Relaxed structures: Y3SiN

Biaxial strain was applied to Y3SiN in the (001) plane. Positive strain is tensile. Indices refer to the conventional cell of the ordered crystal (Cmcm). The atoms and the rest of the lattice relaxed, so that the only stress is the imposed one.

Y3SiN (Cmcm), -1% biaxial strain in the (001) plane, relaxed in r2SCAN (VASP):
{"group": "Cmcm", "cell": {"a": 3.68, "b": 12.068, "c": 9.328}, "sites": [["N", "4a", 0, 0, 0], ["Si", "4c", 0, 0.254, 0.25], ["Y", "4c", 0, 0.0575, 0.75], ["Y", "8f", 0, 0.3731, 0.5539]]}

Y3SiN (Cmcm), -1% biaxial strain in the (001) plane, relaxed in PBEsol (Quantum ESPRESSO):
{"group": "Cmcm", "cell": {"a": 3.591, "b": 11.913, "c": 9.299}, "sites": [["N", "4a", 0, 0, 0], ["Si", "4c", 0, 0.2545, 0.25], ["Y", "4c", 0, 0.0544, 0.75], ["Y", "8f", 0, 0.3716, 0.5504]]}

Y3SiN (Cmcm), -0.5% biaxial strain in the (001) plane, relaxed in r2SCAN (VASP):
{"group": "Cmcm", "cell": {"a": 3.699, "b": 12.129, "c": 9.298}, "sites": [["N", "4a", 0, 0, 0], ["Si", "4c", 0, 0.2541, 0.25], ["Y", "4c", 0, 0.058, 0.75], ["Y", "8f", 0, 0.3734, 0.5543]]}

Y3SiN (Cmcm), -0.5% biaxial strain in the (001) plane, relaxed in PBEsol (Quantum ESPRESSO):
{"group": "Cmcm", "cell": {"a": 3.609, "b": 11.973, "c": 9.265}, "sites": [["N", "4a", 0, 0, 0], ["Si", "4c", 0, 0.2548, 0.25], ["Y", "4c", 0, 0.0553, 0.75], ["Y", "8f", 0, 0.372, 0.551]]}

Y3SiN (Cmcm), +0.5% biaxial strain in the (001) plane, relaxed in r2SCAN (VASP):
{"group": "Cmcm", "cell": {"a": 3.736, "b": 12.251, "c": 9.241}, "sites": [["N", "4a", 0, 0, 0], ["Si", "4c", 0, 0.2544, 0.25], ["Y", "4c", 0, 0.0589, 0.75], ["Y", "8f", 0, 0.3739, 0.5548]]}

Y3SiN (Cmcm), +0.5% biaxial strain in the (001) plane, relaxed in PBEsol (Quantum ESPRESSO):
{"group": "Cmcm", "cell": {"a": 3.646, "b": 12.093, "c": 9.199}, "sites": [["N", "4a", 0, 0, 0], ["Si", "4c", 0, 0.2554, 0.75], ["Y", "4c", 0, 0.0568, 0.25], ["Y", "8f", 0, 0.3725, 0.0521]]}

Y3SiN (Cmcm), +1% biaxial strain in the (001) plane, relaxed in r2SCAN (VASP):
{"group": "Cmcm", "cell": {"a": 3.754, "b": 12.312, "c": 9.215}, "sites": [["N", "4a", 0, 0, 0], ["Si", "4c", 0, 0.2546, 0.25], ["Y", "4c", 0, 0.0593, 0.75], ["Y", "8f", 0, 0.3742, 0.5551]]}

Y3SiN (Cmcm), +1% biaxial strain in the (001) plane, relaxed in PBEsol (Quantum ESPRESSO):
{"group": "Cmcm", "cell": {"a": 3.664, "b": 12.153, "c": 9.17}, "sites": [["N", "4a", 0, 0, 0], ["Si", "4c", 0, 0.2556, 0.25], ["Y", "4c", 0, 0.0576, 0.75], ["Y", "8f", 0, 0.3728, 0.5527]]}

Y3SiN (Cmcm), +1% biaxial strain in the (001) plane, other dimensions held, relaxed in r2SCAN (VASP):
{"group": "Cmcm", "cell": {"a": 3.754, "b": 12.312, "c": 9.27}, "sites": [["N", "4a", 0, 0, 0], ["Si", "4c", 0, 0.2544, 0.25], ["Y", "4c", 0, 0.0591, 0.75], ["Y", "8f", 0, 0.3743, 0.5551]]}

Y3SiN (Cmcm), +1% biaxial strain in the (001) plane, other dimensions held, relaxed in PBEsol (Quantum ESPRESSO):
{"group": "Cmcm", "cell": {"a": 3.664, "b": 12.153, "c": 9.232}, "sites": [["N", "4a", 0, 0, 0], ["Si", "4c", 0, 0.2554, 0.25], ["Y", "4c", 0, 0.0571, 0.75], ["Y", "8f", 0, 0.3729, 0.5523]]}
